Trigonal InAlSeTe2 from first principles

This crystal was derived from InSbSeTe2 (R3m; itself made from Sb2Te3 by substitution) by replacing Sb by Al.

How was it computed?
The geometry is from rVV10 (VASP, 450 eV cutoff) under symmetry constraints.

Computing times, on virtual CPUs of a shared Intel Xeon (Granite Rapids) server
Method | k-points | One run
rVV10 (VASP) | 10×10×10 | 3.2 min on 1 CPU
One run is the wall time to compute the 5-atom cell from scratch, at fixed geometry with those k-points, plus any analysis of its bands, orbitals and charges, which differs between methods.

A machine-learned potential finds that this structure, once disturbed, distorts and gains at least 28 meV per atom. The density of states is a broadened average over interpolated bands, and can be 20% or more from the value at the Fermi level itself. The geometry comes from the rVV10 functional, which tends to make lattice constants too large, by up to about 3%.

What does the calculation predict?
Formation energy (eV/atom): rVV10 gives −0.326
Volume per atom (Å³): rVV10 gives 28.64
Density of states at E_F (states/eV per atom): rVV10 gives 0.34

It has no band gap in rVV10, and the states at the Fermi level are mainly Te p. Local-orbital LDA in the program CP2K disagrees on the volume per atom, giving 26.21 Å³.

Where are the atoms?
The crystal is trigonal, R3m (No. 160, hexagonal axes), with a = 4.086 Å, c = 29.721 Å. Its sites are Se 3a (0, 0, 0.9948); In 3a (0, 0, 0.3925); Al 3a (0, 0, 0.6050); Te 3a (0, 0, 0.7830), 3a (0, 0, 0.2247).